Computed properties of TiPt2 (Cmmm)

This crystal was derived from TiAl2 (Cmmm) by replacing Al by Pt.

We optimised the atoms and lattice with plane-wave PBEsol in VASP, keeping the symmetry. We then ran SCAN (VASP) and all-electron LDA (VWN) (FLEUR) on the result. For comparison we relaxed it with the machine-learned potential SevenNet-0.

Computing times, on virtual CPUs of a shared Intel Xeon server
Method | k-points | One run
PBEsol (VASP) | 10×10×10 | not given
LDA (VWN) (FLEUR) | 10×10×10 | 11 min on 4 CPUs
SCAN (VASP) | 10×10×10 | not given
SevenNet-0 | n/a | under 1 s on 1 CPU
One run is the wall time to compute the 6-atom cell from scratch, at fixed geometry with those k-points, plus any analysis of its bands, orbitals and charges, which differs between methods.

The density of states is a broadened average over interpolated bands, and can be 20% or more from the value at the Fermi level itself. The spins were started parallel, and another order may lie lower.

Orthorhombic, Cmmm (No. 65), with a = 3.910 Å, b = 11.833 Å, c = 3.863 Å
Pt 2b (0, 1/2, 0), 2d (0, 0, 1/2), 4j (0, 0.3303, 1/2)
Ti 4i (0, 0.1605, 0)

Property | Method and value
Formation energy (eV/atom) | PBEsol gives −0.889, SevenNet-0 gives −0.914
Spin moment per atom (μB) | PBEsol gives 0.12, SCAN gives 0.19, LDA (VWN) gives 0.00
Volume per atom (Å³) | PBEsol gives 14.89, SevenNet-0 gives 15.66
Bulk modulus (GPa) | PBEsol gives 244
Density of states at E_F (states/eV per atom) | PBEsol gives 0.89, SCAN gives 0.58, LDA (VWN) gives 1.08
Shear modulus (GPa) | PBEsol gives 106
Debye temperature from elasticity (K) | PBEsol gives 346
Highest phonon at Γ (cm⁻¹) | PBEsol gives 279, SevenNet-0 gives 229

It has no band gap in PBEsol, and the states at the Fermi level are mainly Ti d and Pt d. In Quantum ESPRESSO, PBEsol converged to another spin state. The force field EAM disagrees on the shear modulus, giving 43 GPa.

At 0 K, PBEsol finds no imaginary vibration at the zone centre, though SevenNet-0 finds a vibration that is very soft or unstable.